Relaxed structures: Mg2InBi

Films of Mg2InBi with (100) faces were cut to different thicknesses. Each has the bulk's composition, and bare surfaces. Indices refer to the conventional cell of the ordered crystal (Pmmn). The in-plane lattice was held at the bulk's, and all atoms relaxed.

Mg2InBi (Pmmn), relaxed in r2SCAN+D4+SOC:
{"group": "Pmmn", "origin": 2, "cell": {"a": 5.378, "b": 6.992, "c": 5.293}, "sites": [["Bi", "2b", 0.25, 0.75, 0.3017], ["In", "2a", 0.25, 0.25, 0.2862], ["Mg", "4e", 0.25, 0.0048, 0.798]]}

The (100) surface of Mg2InBi (Pmmn), 8.0 Å film, relaxed in r2SCAN:
12
Lattice="7.0273 0 0 0 5.3233 0 0 0 18.3231" pbc="T T F"
In 0 1.58 6.347
Mg 1.607 4.209 6.511
Mg 5.421 4.209 6.511
Bi 3.514 1.488 6.653
Mg 1.721 1.113 9.162
Mg 5.307 1.113 9.162
Bi 0 3.789 9.162
In 3.514 3.822 9.162
Bi 3.514 1.488 11.67
Mg 1.607 4.209 11.812
Mg 5.421 4.209 11.812
In 0 1.58 11.976

The (100) surface of Mg2InBi (Pmmn), 8.0 Å film, relaxed in PBEsol:
12
Lattice="7.0121 0 0 0 5.3029 0 0 0 18.3231" pbc="T T F"
In 0 1.54 6.394
Mg 1.626 4.162 6.506
Mg 5.386 4.162 6.506
Bi 3.506 1.475 6.664
Mg 1.713 1.164 9.162
Mg 5.299 1.164 9.162
Bi 0 3.828 9.162
In 3.506 3.849 9.162
Bi 3.506 1.475 11.659
Mg 1.626 4.162 11.817
Mg 5.386 4.162 11.817
In 0 1.54 11.929

The (100) surface of Mg2InBi (Pmmn), 8.0 Å film, relaxed in r2SCAN+D4+SOC:
12
Lattice="6.9947 0 0 0 5.2995 0 0 0 18.3231" pbc="T T F"
In 0 1.548 6.359
Mg 1.602 4.176 6.518
Mg 5.393 4.176 6.518
Bi 3.497 1.489 6.642
Mg 1.706 1.13 9.162
Mg 5.288 1.13 9.162
Bi 0 3.785 9.162
In 3.497 3.841 9.162
Bi 3.497 1.489 11.681
Mg 1.602 4.176 11.805
Mg 5.393 4.176 11.805
In 0 1.548 11.964

The (100) surface of Mg2InBi (Pmmn), 10.6 Å film, relaxed in r2SCAN (doubtful: the cells may differ in a second way, such as a distortion that only some of them made, so their differences needn't come from the stated change):
16
Lattice="7.0273 0 0 0 5.3233 0 0 0 20.9846" pbc="T T F"
In 0 2.106 6.464
Bi 3.514 1.967 6.594
Mg 1.622 4.722 6.583
Mg 5.405 4.722 6.583
Mg 1.734 1.568 9.118
Mg 5.293 1.568 9.118
In 3.514 4.219 9.144
Bi 0 4.17 9.317
Bi 3.514 1.153 11.668
In 0 1.105 11.841
Mg 1.779 3.756 11.866
Mg 5.248 3.756 11.866
Mg 1.891 0.601 14.402
Mg 5.136 0.601 14.402
Bi 0 3.357 14.39
In 3.514 3.217 14.52

The (100) surface of Mg2InBi (Pmmn), 10.6 Å film, relaxed in PBEsol (doubtful: the cells may differ in a second way, such as a distortion that only some of them made, so their differences needn't come from the stated change):
16
Lattice="7.0121 0 0 0 5.3029 0 0 0 20.9846" pbc="T T F"
In 0 1.403 6.497
Mg 1.587 4.048 6.547
Mg 5.426 4.048 6.547
Bi 3.506 1.396 6.692
Mg 1.686 1.33 9.137
Mg 5.326 1.33 9.137
In 3.506 3.985 9.112
Bi 0 3.978 9.34
Bi 3.506 1.325 11.645
Mg 1.82 3.973 11.847
Mg 5.193 3.973 11.847
In 0 1.317 11.873
Bi 0 3.907 14.292
Mg 1.919 1.255 14.437
Mg 5.093 1.255 14.437
In 3.506 3.899 14.488

The (100) surface of Mg2InBi (Pmmn), 10.6 Å film, relaxed in r2SCAN+D4+SOC (doubtful: the cells may differ in a second way, such as a distortion that only some of them made, so their differences needn't come from the stated change):
16
Lattice="6.9947 0 0 0 5.2995 0 0 0 20.9846" pbc="T T F"
Bi 3.497 2.015 6.547
In 0 2.109 6.473
Mg 1.62 4.726 6.589
Mg 5.375 4.726 6.589
Mg 1.741 1.589 9.114
Mg 5.254 1.589 9.114
In 3.497 4.22 9.152
Bi 0 4.179 9.312
Bi 3.497 1.12 11.672
In 0 1.08 11.833
Mg 1.757 3.711 11.871
Mg 5.238 3.711 11.871
Mg 1.877 0.573 14.396
Mg 5.117 0.573 14.396
Bi 0 3.284 14.437
In 3.497 3.191 14.512

The (100) surface of Mg2InBi (Pmmn), 13.3 Å film, relaxed in r2SCAN (doubtful: the cells may differ in a second way, such as a distortion that only some of them made, so their differences needn't come from the stated change):
20
Lattice="7.0273 0 0 0 5.3233 0 0 0 23.6462" pbc="T T F"
In 0 1.874 6.422
Bi 3.514 1.859 6.414
Mg 1.642 4.507 6.555
Mg 5.385 4.507 6.555
Mg 1.83 1.269 9.053
Mg 5.197 1.269 9.053
In 3.514 3.906 9.139
Bi 0 3.881 9.323
Bi 3.514 0.649 11.823
In 0 0.764 11.823
Mg 1.83 3.273 11.823
Mg 5.197 3.273 11.823
Bi 0 3.881 14.323
In 3.514 3.906 14.507
Mg 1.83 1.269 14.593
Mg 5.197 1.269 14.593
Mg 1.642 4.507 17.092
Mg 5.385 4.507 17.092
In 0 1.874 17.224
Bi 3.514 1.859 17.232

The (100) surface of Mg2InBi (Pmmn), 13.3 Å film, relaxed in PBEsol (doubtful: the cells may differ in a second way, such as a distortion that only some of them made, so their differences needn't come from the stated change):
20
Lattice="7.0121 0 0 0 5.3029 0 0 0 23.6462" pbc="T T F"
In 0 1.821 6.489
Bi 3.506 1.761 6.558
Mg 1.643 4.432 6.562
Mg 5.369 4.432 6.562
Mg 1.785 1.255 9.115
Mg 5.227 1.255 9.115
In 3.506 3.897 9.153
Bi 0 3.886 9.32
In 0 0.845 11.823
Bi 3.506 0.773 11.823
Mg 1.816 3.401 11.823
Mg 5.196 3.401 11.823
Bi 0 3.886 14.327
Mg 1.785 1.255 14.531
Mg 5.227 1.255 14.531
In 3.506 3.897 14.494
Bi 3.506 1.761 17.088
Mg 1.643 4.432 17.084
Mg 5.369 4.432 17.084
In 0 1.821 17.158

The (100) surface of Mg2InBi (Pmmn), 13.3 Å film, relaxed in r2SCAN+D4+SOC (doubtful: the cells may differ in a second way, such as a distortion that only some of them made, so their differences needn't come from the stated change):
20
Lattice="6.9947 0 0 0 5.2995 0 0 0 23.6462" pbc="T T F"
Bi 3.497 1.895 6.338
In 0 1.852 6.442
Mg 1.634 4.488 6.567
Mg 5.361 4.488 6.567
Mg 1.835 1.27 9.04
Mg 5.159 1.27 9.04
In 3.497 3.9 9.123
Bi 0 3.858 9.344
Bi 3.497 0.599 11.823
In 0 0.753 11.823
Mg 1.834 3.233 11.823
Mg 5.161 3.233 11.823
Bi 0 3.858 14.303
In 3.497 3.9 14.523
Mg 1.835 1.27 14.606
Mg 5.159 1.27 14.606
Mg 1.634 4.488 17.079
Mg 5.361 4.488 17.079
In 0 1.852 17.204
Bi 3.497 1.895 17.308
